Relaxed structures: EuCd2As2

Films of EuCd2As2 with (0001) faces were cut to different thicknesses. Each has the bulk's composition, and bare surfaces. The in-plane lattice was held at the bulk's, and all atoms relaxed.

The (0001) surface of EuCd2As2 (P-3m1), 7.3 Å film, spin-polarized, relaxed in PBE (VASP):
5
Lattice="4.508 0 0 -2.254 3.9041 0 0 0 18.2779" pbc="T T F"
Cd 0 2.603 6.707
As 2.254 1.301 7.295
Eu 0 0 9.139
As 0 2.603 10.983
Cd 2.254 1.301 11.571

The (0001) surface of EuCd2As2 (P-3m1), 14.5 Å film, spin-polarized, relaxed in PBE (VASP):
10
Lattice="4.508 0 0 -2.254 3.9041 0 0 0 25.5312" pbc="T T F"
Cd 0 2.603 6.702
As 2.254 1.301 7.289
Eu 0 0 9.144
As 0 2.603 10.879
Cd 2.254 1.301 11.777
Cd 0 2.603 13.754
As 2.254 1.301 14.653
Eu 0 0 16.387
As 0 2.603 18.242
Cd 2.254 1.301 18.83

The (0001) surface of EuCd2As2 (P-3m1), 21.8 Å film, spin-polarized, relaxed in PBE (VASP):
15
Lattice="4.508 0 0 -2.254 3.9041 0 0 0 32.7844" pbc="T T F"
Cd 0 2.603 6.7
As 2.254 1.301 7.289
Eu 0 0 9.144
As 0 2.603 10.877
Cd 2.254 1.301 11.778
Cd 0 2.603 13.754
As 2.254 1.301 14.649
Eu 0 0 16.392
As 0 2.603 18.135
Cd 2.254 1.301 19.03
Cd 0 2.603 21.007
As 2.254 1.301 21.908
Eu 0 0 23.64
As 0 2.603 25.496
Cd 2.254 1.301 26.084
